Computed properties of As2WTe3 (P-3m1)

This crystal was built from Bi2SbTe3 (P-3m1) by replacing Bi by As, then replacing Sb by W.

How was it computed?
r2SCAN+rVV10: meta-GGA DFT (VASP), gave the structure
rev-vdW-DF2: plane-wave DFT (VASP), relaxed for itself
LDA: plane-wave DFT (GPAW), at the r2SCAN+rVV10 geometry

Computing times, on virtual CPUs of a shared Intel Xeon server
Method | k-points | One run
r2SCAN+rVV10 (VASP) | 9×9×2 | not given
rev-vdW-DF2 (VASP) | 9×9×2 | not given
LDA (GPAW) | 9×9×2 | 3.4 min on 2 CPUs
MS0 (VASP) | 9×9×2 | not given
MS2 (VASP) | 9×9×2 | not given
One run is the wall time to compute the 12-atom cell from scratch, at fixed geometry with those k-points, plus any analysis of its bands, orbitals and charges, which differs between methods.

An atom moved by 0.8 Å as the cell relaxed, so its bonds may not be those that it was built with. A machine-learned potential finds that this structure, once disturbed, distorts and gains at least 148 meV per atom. The density of states is a broadened average over interpolated bands, and can be 20% or more from the value at the Fermi level itself.

Where are the atoms?
The crystal is trigonal (P-3m1). Its primitive cell in extended XYZ format, in Å:
12
Lattice="0 3.3336 1.9247 0 -3.3336 1.9247 23.1225 0 0" pbc="T T T"
W 12.245 -1.111 1.925
W 10.878 1.111 1.925
Te 8.927 0 0
Te 14.196 0 0
Te 1.479 -1.111 1.925
Te 21.644 1.111 1.925
Te 17.91 -1.111 1.925
Te 5.213 1.111 1.925
As 3.189 0 0
As 19.933 0 0
As 6.995 -1.111 1.925
As 16.127 1.111 1.925

What is known of its stability?
In r2SCAN+rVV10 it is unstable against its elements.

What does the calculation predict?
Property | Method and value
Formation energy (eV/atom) | r2SCAN+rVV10 gives 0.381, rev-vdW-DF2 gives 0.333
Volume per atom (Å³) | r2SCAN+rVV10 gives 24.73, rev-vdW-DF2 gives 24.69
Density of states within 0.4 eV of E_F (states/eV per atom) | r2SCAN+rVV10 gives 0.49, rev-vdW-DF2 gives 0.53, LDA gives 0.53

It has no band gap in r2SCAN+rVV10, and the states at the Fermi level are mainly Te p, W d and As p.